Relaxed structures: InGaBi2

Films of InGaBi2 with (11-20) faces were cut to different thicknesses. Each has the bulk's composition, and bare surfaces. The in-plane lattice was held at the bulk's, and all atoms relaxed.

The (11-20) surface of InGaBi2 (P3m1), 4.7 Å film, relaxed in PBE (Quantum ESPRESSO):
8
Lattice="7.7199 0 0 0 8.1123 0 0 0 15.3448" pbc="T T F"
Bi 5.08 6.595 6.083
Bi 1.021 4.199 6.302
Ga 7.541 6.486 7.316
In 3.727 4.353 7.433
In 3.727 0.297 7.912
Ga 7.541 2.43 8.029
Bi 1.021 0.143 9.043
Bi 5.08 2.539 9.261

The (11-20) surface of InGaBi2 (P3m1), 7.0 Å film, relaxed in PBE (Quantum ESPRESSO):
12
Lattice="7.7199 0 0 0 8.1123 0 0 0 17.6895" pbc="T T F"
Bi 4.979 6.944 6.172
Bi 0.869 3.926 6.327
In 3.702 4.437 6.965
Ga 7.521 6.367 7.09
Bi 1.009 0.086 8.845
Bi 5.05 2.589 8.845
Ga 0.162 2.934 8.845
In 4.029 7.828 8.845
Ga 7.521 6.367 10.6
In 3.702 4.437 10.725
Bi 0.869 3.926 11.362
Bi 4.979 6.944 11.518

The (11-20) surface of InGaBi2 (P3m1), 9.4 Å film, relaxed in PBE (Quantum ESPRESSO):
16
Lattice="7.7199 0 0 0 8.1123 0 0 0 20.0343" pbc="T T F"
Bi 4.966 6.883 6.078
Bi 0.866 3.97 6.412
In 3.671 4.486 7.108
Ga 7.448 6.37 7.156
In 3.966 7.928 8.659
Bi 0.974 0.081 8.846
Ga 0.113 2.831 8.848
Bi 5.013 2.603 8.906
Bi 5.013 6.659 11.128
Bi 0.974 4.137 11.188
Ga 0.113 6.887 11.187
In 3.966 3.872 11.375
In 3.671 0.43 12.926
Ga 7.448 2.314 12.878
Bi 0.866 8.026 13.622
Bi 4.966 2.827 13.956
